Tetragonal BaGeH4 from first principles

BaGeH4 was modelled from BaGeF4 (P4/nmm; itself made from BaSnF4 by substitution) by replacing F by H.

rev-vdW-DF2: plane-wave DFT (Quantum ESPRESSO), gave the structure

Computing times, on virtual CPUs of a shared server
Method | k-points | One run
rev-vdW-DF2 (Quantum ESPRESSO) | 6×6×3 | 2.1 min on 6 CPUs
One run is the wall time to compute the 12-atom cell from scratch, at fixed geometry with those k-points, plus any analysis of its bands, orbitals and charges, which differs between methods.

A machine-learned potential finds that this structure, once disturbed, distorts and gains at least 115 meV per atom.

The crystal is tetragonal, P4/nmm (No. 129, origin choice 1), with a = 4.081 Å, c = 9.588 Å. Its sites are H 4f (0, 0, 0.134), 2b (0, 0, 1/2), 2c (0, 1/2, 0.284); Ge 2c (0, 1/2, 0.105); Ba 2c (1/2, 0, 0.332). Ge has 5 H at 1.72 to 2.06 Å.

Property | rev-vdW-DF2
Formation energy (eV/atom) | −0.150
Volume per atom (Å³) | 13.31

It has no band gap in rev-vdW-DF2.